Relaxed structures: V

Biaxial strain was applied to pure V in the (001) plane. Positive strain is tensile. The atoms and the rest of the lattice relaxed, so that the only stress is the imposed one.

V (Im-3m), -1% biaxial strain in the (001) plane, relaxed in PBEsol (our DFT code):
{"group": "I4/mmm", "cell": {"a": 2.93, "c": 2.993}, "sites": [["V", "2a", 0, 0, 0]]}

V (Im-3m), -1% biaxial strain in the (001) plane, relaxed in PBE (VASP):
{"group": "I4/mmm", "cell": {"a": 2.969, "c": 3.034}, "sites": [["V", "2a", 0, 0, 0]]}

V (Im-3m), -1% biaxial strain in the (001) plane, relaxed in r2SCAN (our DFT code):
{"group": "I4/mmm", "cell": {"a": 2.953, "c": 3.019}, "sites": [["V", "2a", 0, 0, 0]]}

V (Im-3m), -0.5% biaxial strain in the (001) plane, relaxed in PBEsol (our DFT code):
{"group": "I4/mmm", "cell": {"a": 2.944, "c": 2.976}, "sites": [["V", "2a", 0, 0, 0]]}

V (Im-3m), -0.5% biaxial strain in the (001) plane, relaxed in PBE (VASP):
{"group": "I4/mmm", "cell": {"a": 2.984, "c": 3.017}, "sites": [["V", "2a", 0, 0, 0]]}

V (Im-3m), -0.5% biaxial strain in the (001) plane, relaxed in r2SCAN (our DFT code):
{"group": "I4/mmm", "cell": {"a": 2.968, "c": 3.001}, "sites": [["V", "2a", 0, 0, 0]]}

V (Im-3m), +0.5% biaxial strain in the (001) plane, relaxed in PBEsol (our DFT code):
{"group": "I4/mmm", "cell": {"a": 2.974, "c": 2.942}, "sites": [["V", "2a", 0, 0, 0]]}

V (Im-3m), +0.5% biaxial strain in the (001) plane, relaxed in PBE (VASP):
{"group": "I4/mmm", "cell": {"a": 3.014, "c": 2.982}, "sites": [["V", "2a", 0, 0, 0]]}

V (Im-3m), +0.5% biaxial strain in the (001) plane, relaxed in r2SCAN (our DFT code):
{"group": "I4/mmm", "cell": {"a": 2.998, "c": 2.966}, "sites": [["V", "2a", 0, 0, 0]]}

V (Im-3m), +1% biaxial strain in the (001) plane, relaxed in PBEsol (our DFT code):
{"group": "I4/mmm", "cell": {"a": 2.989, "c": 2.926}, "sites": [["V", "2a", 0, 0, 0]]}

V (Im-3m), +1% biaxial strain in the (001) plane, relaxed in PBE (VASP):
{"group": "I4/mmm", "cell": {"a": 3.029, "c": 2.965}, "sites": [["V", "2a", 0, 0, 0]]}

V (Im-3m), +1% biaxial strain in the (001) plane, relaxed in r2SCAN (our DFT code):
{"group": "I4/mmm", "cell": {"a": 3.013, "c": 2.95}, "sites": [["V", "2a", 0, 0, 0]]}

V (Im-3m), +1% biaxial strain in the (001) plane, other dimensions held, relaxed in PBEsol (our DFT code):
{"group": "I4/mmm", "cell": {"a": 2.989, "c": 2.959}, "sites": [["V", "2a", 0, 0, 0]]}

V (Im-3m), +1% biaxial strain in the (001) plane, other dimensions held, relaxed in PBE (VASP):
{"group": "I4/mmm", "cell": {"a": 3.029, "c": 2.999}, "sites": [["V", "2a", 0, 0, 0]]}

V (Im-3m), +1% biaxial strain in the (001) plane, other dimensions held, relaxed in r2SCAN (our DFT code):
{"group": "I4/mmm", "cell": {"a": 3.013, "c": 2.983}, "sites": [["V", "2a", 0, 0, 0]]}
